Relaxed structures: Ga4PN3

In Ga4PN3, one N atom in 12 was replaced by C, S or Se. All runs used one cell of 32 atoms, in which the atoms and the lattice relaxed.

C substituting for N in Ga4PN3 (P-43m), 1 in 12, relaxed in r2SCAN:
{"group": "I-42m", "cell": {"a": 9.513, "c": 9.494}, "sites": [["C", "2a", 0, 0, 0], ["Ga", "8i", 0.1145, 0.1145, 0.8645], ["Ga", "8i", 0.1152, 0.1152, 0.3643], ["Ga", "16j", 0.1144, 0.3844, 0.1342], ["N", "2b", 0, 0, 0.5], ["N", "4c", 0, 0.5, 0], ["N", "16j", 0.0004, 0.2515, 0.7486], ["P", "8i", 0.2497, 0.2497, 0.4995]]}

C substituting for N in Ga4PN3 (P-43m), 1 in 12, relaxed in LDA:
{"group": "I-42m", "cell": {"a": 9.417, "c": 9.392}, "sites": [["C", "2a", 0, 0, 0], ["Ga", "8i", 0.114, 0.114, 0.864], ["Ga", "8i", 0.1149, 0.1149, 0.3642], ["Ga", "16j", 0.1141, 0.3846, 0.1345], ["N", "2b", 0, 0, 0.5], ["N", "4c", 0, 0.5, 0], ["N", "16j", 0.0005, 0.2515, 0.7485], ["P", "8i", 0.2499, 0.2499, 0.4993]]}

S substituting for N in Ga4PN3 (P-43m), 1 in 12, relaxed in r2SCAN:
{"group": "I-42m", "cell": {"a": 9.59, "c": 9.646}, "sites": [["Ga", "8i", 0.1133, 0.1133, 0.3672], ["Ga", "8i", 0.1317, 0.1317, 0.839], ["Ga", "16j", 0.1095, 0.3851, 0.1326], ["N", "2b", 0, 0, 0.5], ["N", "4c", 0, 0.5, 0], ["N", "16j", 0.0008, 0.255, 0.7436], ["P", "8i", 0.2496, 0.2496, 0.5007], ["S", "2a", 0, 0, 0]]}

S substituting for N in Ga4PN3 (P-43m), 1 in 12, relaxed in LDA:
{"group": "I-42m", "cell": {"a": 9.489, "c": 9.547}, "sites": [["Ga", "8i", 0.1135, 0.1135, 0.3674], ["Ga", "8i", 0.1314, 0.1314, 0.8386], ["Ga", "16j", 0.1092, 0.385, 0.1328], ["N", "2b", 0, 0, 0.5], ["N", "4c", 0, 0.5, 0], ["N", "16j", 0.0005, 0.2551, 0.7432], ["P", "8i", 0.25, 0.25, 0.5009], ["S", "2a", 0, 0, 0]]}

Se substituting for N in Ga4PN3 (P-43m), 1 in 12, relaxed in r2SCAN:
{"group": "I-42m", "cell": {"a": 9.625, "c": 9.668}, "sites": [["Ga", "8i", 0.1127, 0.1127, 0.3673], ["Ga", "8i", 0.1355, 0.1355, 0.8345], ["Ga", "16j", 0.1086, 0.3849, 0.1319], ["N", "2b", 0, 0, 0.5], ["N", "4c", 0, 0.5, 0], ["N", "16j", 0.0012, 0.2566, 0.7424], ["P", "8i", 0.2488, 0.2488, 0.5003], ["Se", "2a", 0, 0, 0]]}

Se substituting for N in Ga4PN3 (P-43m), 1 in 12, relaxed in LDA:
{"group": "I-42m", "cell": {"a": 9.522, "c": 9.567}, "sites": [["Ga", "8i", 0.113, 0.113, 0.3676], ["Ga", "8i", 0.1353, 0.1353, 0.8339], ["Ga", "16j", 0.1082, 0.3848, 0.1321], ["N", "2b", 0, 0, 0.5], ["N", "4c", 0, 0.5, 0], ["N", "16j", 0.0009, 0.2567, 0.7419], ["P", "8i", 0.2492, 0.2492, 0.5007], ["Se", "2a", 0, 0, 0]]}
